Crystal record: OsIn2 (Fddd)

This crystal was built from OsGa2 (Fddd) by replacing Ga by In.

Method
Structure relaxed by PBEsol in the program VASP. Also run on that structure: the hybrid HSE06 (VASP). Relaxed separately: the machine-learned potential PET-OMAD-S and r2SCAN (VASP).

Computing times, on virtual CPUs of a shared Intel Xeon server
Method | k-points | One run
PBEsol (VASP) | 10×10×10 | 2 min on 4 CPUs
r2SCAN (VASP) | 10×10×10 | 3 min on 8 CPUs
HSE06 (VASP) | 5×5×5 | 32 min on 16 CPUs
SOGGA11-X (VASP) | 3×3×3 | 7.6 min on 16 CPUs
PET-OMAD-S | n/a | under 1 s on 1 CPU
One run is the wall time to compute the 6-atom cell from scratch, at fixed geometry with those k-points, plus any analysis of its bands, orbitals and charges, which differs between methods. Semilocal runs correct the energies, forces and stresses of SOGGA11-X (VASP) for a coarse k-mesh, and a single run's time leaves them out.

Spin-orbit coupling is left out of the properties listed below, though the crystal holds Os.

Structure
The crystal is orthorhombic (Fddd). Its primitive cell in POSCAR format:
OsIn2
1.0
0 4.4202 4.7485
2.5809 0 4.7485
2.5809 4.4202 0
In Os
4 2
Direct
0.0766 0.4234 0.0766
0.1734 0.8266 0.1734
0.4234 0.0766 0.4234
0.8266 0.1734 0.8266
0.75 0.75 0.75
0.5 0.5 0.5

Properties
Property | PBEsol | HSE06 | PET-OMAD-S | r2SCAN
Band gap (eV) | 0.05 | 0.50 | n/a | 0.19
Formation energy (eV/atom) | 0.338 | n/a | 0.356 | 0.286
Volume per atom (Å³) | 18.06 | n/a | 18.07 | 18.38
Bulk modulus (GPa) | 151 | n/a | 149 | 148
Shear modulus (GPa) | 54 | n/a | 47 | 57
Debye temperature from elasticity (K) | 260 | n/a | 243 | 268
Highest TO phonon at Γ (cm⁻¹) | 228 | n/a | 225 | 228

SOGGA11-X typically makes a semiconductor's gap 1.6 eV too wide. The hybrid SOGGA11-X in the program VASP disagrees on the band gap, giving 1.96 eV.

Stability
At 0 K, PBEsol finds no imaginary vibration at the zone centre. In PBEsol it is unstable against its elements.